Relaxed structures: RuPdSi4

Films of RuPdSi4 with (11-20) faces were cut to different thicknesses. Each has the bulk's composition, and bare surfaces. Indices refer to the conventional cell of the ordered crystal (R-3m). On the cubic axes of the simpler crystal in which Ru and Pd aren't told apart, (11-20) is of the type {110}. The in-plane lattice was held at the bulk's, and all atoms relaxed.

The (11-20) surface of RuPdSi4 (R-3m), 6.0 Å film, relaxed in PBE (VASP):
18
Lattice="7.0899 -0.0006 0 -2.2897 6.5932 0 0 0 17.0291" pbc="T T F"
Si 3.616 2.547 6.469
Ru -1.145 3.297 6.51
Si 1.185 4.046 6.469
Pd 3.545 0 6.559
Si 5.835 0.928 6.694
Si -1.035 5.665 6.694
Ru 0 0 8.515
Si 2.323 0.857 8.515
Si -0.033 2.538 8.515
Pd 2.4 3.296 8.515
Si 4.833 4.054 8.515
Si 2.477 5.735 8.515
Si 5.835 0.928 10.335
Si -1.035 5.665 10.335
Pd 3.545 0 10.471
Ru -1.145 3.297 10.519
Si 3.616 2.547 10.56
Si 1.185 4.046 10.56
